Relaxed structures: CeP5

In CeP5, every P atom was replaced by As or Sb. Each began in the structure of CeP5, and the atoms and the lattice relaxed within its symmetry.

CeP5 (P21/m), spin-polarized, relaxed in PBEsol (VASP):
{"group": "P2_1/m", "cell": {"a": 4.464, "b": 9.429, "c": 5.499, "beta": 110.75}, "sites": [["Ce", "2e", 0.1098, 0.75, 0.4172], ["P", "2e", 0.2427, 0.75, 0.9512], ["P", "4f", 0.2835, 0.0601, 0.3847], ["P", "4f", 0.3648, 0.0973, 0.0139]]}

CeP5 (P21/m), spin-polarized, relaxed in BEEF-vdW (VASP) (doubtful):
{"group": "P2_1/m", "cell": {"a": 4.741, "b": 9.658, "c": 5.615, "beta": 107.54}, "sites": [["Ce", "2e", 0.087, 0.75, 0.3983], ["P", "2e", 0.2813, 0.75, 0.9429], ["P", "4f", 0.2957, 0.053, 0.3891], ["P", "4f", 0.372, 0.0919, 0.0265]]}

CeSb5 (C2/m), relaxed in BEEF-vdW (VASP):
{"group": "C2/m", "cell": {"a": 6.037, "b": 10.567, "c": 5.938, "beta": 113.9}, "sites": [["Ce", "2d", 0, 0.5, 0.5], ["Sb", "2a", 0, 0, 0], ["Sb", "4g", 0, 0.3614, 0], ["Sb", "4h", 0, 0.1462, 0.5]]}

CeSb5 (C2/m), relaxed in r2SCAN (VASP):
{"group": "C2/m", "cell": {"a": 5.989, "b": 10.625, "c": 5.893, "beta": 114.15}, "sites": [["Ce", "2d", 0, 0.5, 0.5], ["Sb", "2a", 0, 0, 0], ["Sb", "4g", 0, 0.3646, 0], ["Sb", "4h", 0, 0.1419, 0.5]]}

CeAs5 (P21/m), held on the lattice of CeP5, relaxed in PBEsol (VASP):
{"group": "P2_1/m", "cell": {"a": 4.464, "b": 9.429, "c": 5.498, "beta": 110.74}, "sites": [["As", "2e", 0.212, 0.75, 0.9593], ["As", "4f", 0.2501, 0.0636, 0.3922], ["As", "4f", 0.3217, 0.0997, 0.9773], ["Ce", "2e", 0.1652, 0.75, 0.4465]]}

CeAs5 (P21/m), held on the lattice of CeP5, relaxed in BEEF-vdW (VASP):
{"group": "P2_1/m", "cell": {"a": 4.741, "b": 9.658, "c": 5.615, "beta": 107.54}, "sites": [["As", "2e", 0.2264, 0.75, 0.9443], ["As", "4f", 0.2669, 0.0622, 0.401], ["As", "4f", 0.3351, 0.0998, 0.9893], ["Ce", "2e", 0.1472, 0.75, 0.4243]]}
